Relaxed structures: Sr2TiSnO6

Films of Sr2TiSnO6 with (100) faces were cut to different thicknesses. Each has the bulk's composition, and bare surfaces. The in-plane lattice was held at the bulk's, and all atoms relaxed.

The (100) surface of Sr2TiSnO6 (I4/m), 5.7 Å film, relaxed in PBE (VASP):
20
Lattice="8.117 0 0 0 5.6551 0 0 0 18.2571" pbc="T T F"
O 4.058 1.189 6.734
O 0 4.093 6.715
Sr 2.026 5.505 7.376
Sr 6.091 5.505 7.376
Sn 4.058 2.571 8.128
Ti 0 2.957 8.064
O 0 0.985 8.195
O 1.986 2.833 8.171
O 6.131 2.833 8.171
O 4.058 4.591 8.516
O 0 3.891 9.741
Sn 0 0.256 10.129
O 4.058 1.843 10.062
O 2.073 5.65 10.086
O 6.044 5.65 10.086
Ti 4.058 5.526 10.193
Sr 2.033 2.977 10.881
Sr 6.084 2.977 10.881
O 0 1.639 11.523
O 4.058 4.39 11.542

The (100) surface of Sr2TiSnO6 (I4/m), 8.5 Å film, relaxed in PBE (VASP):
30
Lattice="8.117 0 0 0 5.6551 0 0 0 21.0847" pbc="T T F"
O 4.058 1.132 6.585
O 0 4.469 6.761
Sr 2.027 0.063 7.611
Sr 6.09 0.063 7.611
Sn 4.058 2.7 7.766
O 1.954 2.796 7.768
O 6.163 2.796 7.768
Ti 0 3.071 7.841
O 4.058 4.537 8.733
O 0 1.112 8.773
O 4.058 1.641 9.533
O 0 3.9 9.486
Sn 0 0 10.542
O 2.106 0 10.542
Ti 4.058 0 10.542
O 6.011 0 10.542
Sr 2.043 2.828 10.542
Sr 6.074 2.828 10.542
O 0 1.755 11.598
O 4.058 4.014 11.552
O 0 4.543 12.312
O 4.058 1.118 12.351
Ti 0 2.584 13.244
O 1.954 2.859 13.317
O 6.163 2.859 13.317
Sn 4.058 2.955 13.318
Sr 2.027 5.592 13.473
Sr 6.09 5.592 13.473
O 0 1.187 14.323
O 4.058 4.523 14.5

The (100) surface of Sr2TiSnO6 (I4/m), 11.3 Å film, relaxed in PBE (VASP):
40
Lattice="8.117 0 0 0 5.6551 0 0 0 23.9122" pbc="T T F"
O 4.058 1.114 6.561
O 0 4.5 6.779
Sr 2.041 0.06 7.623
Sr 6.076 0.06 7.623
Sn 4.058 2.68 7.744
O 1.944 2.782 7.755
O 6.173 2.782 7.755
Ti 0 3.093 7.844
O 4.058 4.48 8.735
O 0 1.142 8.793
O 4.058 1.579 9.488
O 0 3.917 9.496
Sn 0 0.049 10.527
Sr 2.052 2.828 10.541
Sr 6.065 2.828 10.541
O 2.091 5.613 10.55
O 6.026 5.613 10.55
Ti 4.058 5.638 10.574
O 4.058 3.967 11.636
O 0 1.752 11.73
O 4.058 1.075 12.182
O 0 4.515 12.276
Ti 0 2.844 13.338
Sn 4.058 2.779 13.386
O 1.968 2.869 13.363
O 6.149 2.869 13.363
Sr 2.007 5.654 13.371
Sr 6.11 5.654 13.371
O 0 1.249 14.424
O 4.058 4.566 14.416
O 4.058 1.686 15.119
O 0 4.003 15.177
Ti 4.058 5.39 16.069
O 2.115 0.045 16.157
O 6.002 0.045 16.157
Sn 0 0.148 16.168
Sr 2.017 2.767 16.289
Sr 6.1 2.767 16.289
O 4.058 3.983 17.134
O 0 1.714 17.351
